Relaxed structures: Si5GeN8

A uniaxial stress strained Si5GeN8 along [100]. Positive strain is tensile. Indices refer to the conventional cell of the ordered crystal (Pm). On the hexagonal axes of the simpler crystal in which Ge and Si aren't told apart, [100] is of the type <11-20>. The atoms and the rest of the lattice relaxed, so that the only stress is the imposed one.

Si5GeN8 (Pm), -1.5% uniaxial strain along [100], relaxed in PBEsol (VASP):
{"group": "Pm", "cell": {"a": 7.563, "b": 2.944, "c": 7.711, "beta": 119.25}, "sites": [["Ge", "1a", 0.2309, 0, 0.8292], ["N", "1a", 0.3337, 0, 0.3063], ["N", "1a", 0.3383, 0, 0.6632], ["N", "1a", 0.7017, 0, 0.0288], ["N", "1a", 0.9588, 0, 0.6536], ["N", "1b", 0.0305, 0.5, 0.3308], ["N", "1b", 0.2973, 0.5, 0.9832], ["N", "1b", 0.665, 0.5, 0.3295], ["N", "1b", 0.6745, 0.5, 0.7021], ["Si", "1a", 0.1741, 0, 0.4089], ["Si", "1a", 0.5995, 0, 0.7694], ["Si", "1b", 0.4066, 0.5, 0.2382], ["Si", "1b", 0.7683, 0.5, 0.172], ["Si", "1b", 0.8207, 0.5, 0.5847]]}

Si5GeN8 (Pm), -0.75% uniaxial strain along [100], relaxed in PBEsol (VASP):
{"group": "Pm", "cell": {"a": 7.621, "b": 2.941, "c": 7.706, "beta": 119.52}, "sites": [["Ge", "1a", 0.2315, 0, 0.8284], ["N", "1a", 0.3341, 0, 0.3059], ["N", "1a", 0.3376, 0, 0.662], ["N", "1a", 0.7003, 0, 0.0288], ["N", "1a", 0.9591, 0, 0.6565], ["N", "1b", 0.03, 0.5, 0.3292], ["N", "1b", 0.2998, 0.5, 0.9831], ["N", "1b", 0.6658, 0.5, 0.3308], ["N", "1b", 0.6731, 0.5, 0.7017], ["Si", "1a", 0.1739, 0, 0.4066], ["Si", "1a", 0.5978, 0, 0.7686], ["Si", "1b", 0.4082, 0.5, 0.2388], ["Si", "1b", 0.7678, 0.5, 0.1726], ["Si", "1b", 0.8209, 0.5, 0.5871]]}

Si5GeN8 (Pm), +0.75% uniaxial strain along [100], relaxed in PBEsol (VASP):
{"group": "Pm", "cell": {"a": 7.697, "b": 2.936, "c": 7.71, "beta": 119.72}, "sites": [["Ge", "1a", 0.5945, 0, 0.7677], ["N", "1a", 0.3233, 0, 0.6636], ["N", "1a", 0.3312, 0, 0.3021], ["N", "1a", 0.7023, 0, 0.0402], ["N", "1a", 0.9703, 0, 0.6654], ["N", "1b", 0.0302, 0.5, 0.3292], ["N", "1b", 0.2969, 0.5, 0.9709], ["N", "1b", 0.666, 0.5, 0.333], ["N", "1b", 0.6786, 0.5, 0.6958], ["Si", "1a", 0.1726, 0, 0.4052], ["Si", "1a", 0.2288, 0, 0.8265], ["Si", "1b", 0.4067, 0.5, 0.2329], ["Si", "1b", 0.7702, 0.5, 0.1786], ["Si", "1b", 0.8286, 0.5, 0.5889]]}

Si5GeN8 (Pm), +1.5% uniaxial strain along [100], relaxed in PBEsol (VASP):
{"group": "Pm", "cell": {"a": 7.693, "b": 2.934, "c": 7.705, "beta": 119.19}, "sites": [["Ge", "1a", 0.5933, 0, 0.7674], ["N", "1a", 0.3227, 0, 0.664], ["N", "1a", 0.3325, 0, 0.3032], ["N", "1a", 0.7046, 0, 0.0399], ["N", "1a", 0.9695, 0, 0.6652], ["N", "1b", 0.031, 0.5, 0.3301], ["N", "1b", 0.2957, 0.5, 0.9713], ["N", "1b", 0.6666, 0.5, 0.3325], ["N", "1b", 0.6764, 0.5, 0.6938], ["Si", "1a", 0.1733, 0, 0.4066], ["Si", "1a", 0.2269, 0, 0.8267], ["Si", "1b", 0.4077, 0.5, 0.2332], ["Si", "1b", 0.7721, 0.5, 0.1783], ["Si", "1b", 0.8278, 0.5, 0.5876]]}

Si5GeN8 (Pm), +1.5% uniaxial strain along [100], other dimensions held, relaxed in PBEsol (VASP):
{"group": "Pm", "cell": {"a": 7.73, "b": 2.939, "c": 7.744, "beta": 119.52}, "sites": [["Ge", "1a", 0.594, 0, 0.7683], ["N", "1a", 0.323, 0, 0.6637], ["N", "1a", 0.3317, 0, 0.302], ["N", "1a", 0.7037, 0, 0.0407], ["N", "1a", 0.9696, 0, 0.6653], ["N", "1b", 0.0309, 0.5, 0.3298], ["N", "1b", 0.2963, 0.5, 0.9706], ["N", "1b", 0.6663, 0.5, 0.3329], ["N", "1b", 0.6773, 0.5, 0.6951], ["Si", "1a", 0.1735, 0, 0.4058], ["Si", "1a", 0.2275, 0, 0.8258], ["Si", "1b", 0.4071, 0.5, 0.2324], ["Si", "1b", 0.7715, 0.5, 0.1793], ["Si", "1b", 0.8276, 0.5, 0.5884]]}
